CoIr2PdSi4 (Pm)

This crystal was modelled from CoPt2PdGe4 (Pm; itself made from PdGe by substitution) by replacing Pt by Ir, then replacing Ge by Si.

How was it computed?
VASP relaxed the cell in r2SCAN, with PBE PAW potentials (Si, Co, Pd, Ir), a 500 eV cutoff, Gaussian smearing of 0.1 eV. A copy was also relaxed with PBEsol (VASP) and the machine-learned potential SevenNet-l3i5.

Computing times, on virtual CPUs of a shared Intel Xeon server
Method | k-points | One run
r2SCAN (VASP) | 7×10×6 | not given
r2SCAN (GPAW) | 7×10×6 | 4.7 min on 8 CPUs
PBEsol (VASP) | 7×10×6 | not given
v2-sregTM (VASP) | 7×10×6 | not given
SevenNet-l3i5 | n/a | under 1 s on 1 CPU
One run is the wall time to compute the 8-atom cell from scratch, at fixed geometry with those k-points, plus any analysis of its bands, orbitals and charges, which differs between methods.

The properties listed below are for a state with no moment on Co. The density of states is a broadened average over interpolated bands, and can be 20% or more from the value at the Fermi level itself.

Where are the atoms?
The crystal is monoclinic (Pm). Its primitive cell in extended XYZ format, in Å:
8
Lattice="5.4083 0 0.0265 0 3.3211 0 0.0292 0 6.1164" pbc="T T T"
Co 2.728 0 4.348
Si 4.361 1.661 3.571
Si 1.077 0 2.69
Si 1.82 1.661 5.624
Si 3.604 0 0.37
Pd 0.012 1.661 1.203
Ir 0.029 0 4.85
Ir 2.709 1.661 1.889

What is known of its stability?
At 0 K, SevenNet-l3i5 finds no imaginary vibration in a supercell of 16 atoms.

What does the calculation predict?
Method | Formation energy (eV/atom) | Volume per atom (Å³) | Bulk modulus (GPa) | Density of states within 0.4 eV of E_F (states/eV per atom)
r2SCAN | −0.639 | 13.73 | n/a | 0.25
PBEsol | −0.712 | 13.57 | n/a | 0.30
SevenNet-l3i5 | −0.622 | 14.02 | 169 | n/a

It has no band gap in r2SCAN, and the states at the Fermi level are mainly Ir d and Co d.